Computed properties of BiZnSbO (P4/nmm)

This crystal was built from YZnSbO (P4/nmm) by replacing Y by Bi.

How was it computed?
The geometry is from r2SCAN (VASP, 520 eV cutoff) under symmetry constraints. Values from PBEsol (VASP) and the machine-learned potential MACE-MPA-0 follow a separate relaxation.

Computing times, on virtual CPUs of a shared Intel Xeon server
Method | k-points | One run
r2SCAN (VASP) | 9×9×4 | not given
r2SCAN (GPAW) | 9×9×4 | 6.8 min on 8 CPUs
PBEsol (VASP) | 9×9×4 | not given
LAK (VASP) | 9×9×4 | not given
mBEEF (VASP) | 9×9×4 | not given
HSE06 (VASP) | 5×5×2 | not given
MACE-MPA-0 | n/a | under 1 s on 1 CPU
One run is the wall time to compute the 8-atom cell from scratch, at fixed geometry with those k-points, plus any analysis of its bands, orbitals and charges, which differs between methods.

The density of states is a broadened average over interpolated bands, and can be 20% or more from the value at the Fermi level itself.

Where are the atoms?
The crystal is tetragonal (P4/nmm). Its primitive cell in JSON:
{"lattice_angstrom": [[4.0832, 0.0, 0.0], [0.0, 4.0832, 0.0], [0.0, 0.0, 9.8333]], "species": ["O", "O", "Zn", "Zn", "Bi", "Bi", "Sb", "Sb"], "fractional": [[0.0, 0.0, 0.5], [0.5, 0.5, 0.5], [0.0, 0.0, 0.0], [0.5, 0.5, 0.0], [0.5, 0.0, 0.378], [0.0, 0.5, 0.622], [0.5, 0.0, 0.8181], [0.0, 0.5, 0.1819]]}

What is known of its stability?
At 0 K, MACE-MPA-0 finds no imaginary vibration in a supercell of 32 atoms.

What does the calculation predict?
Formation energy (eV/atom): r2SCAN gives −0.498, PBEsol gives −0.496, MACE-MPA-0 gives −0.524
Volume per atom (Å³): r2SCAN gives 20.49, PBEsol gives 19.99, MACE-MPA-0 gives 20.38
Bulk modulus (GPa): MACE-MPA-0 gives 75
Density of states at E_F (states/eV per atom): r2SCAN gives 0.17, PBEsol gives 0.21

It has no band gap in r2SCAN, and the states at the Fermi level are mainly Sb p and Bi p.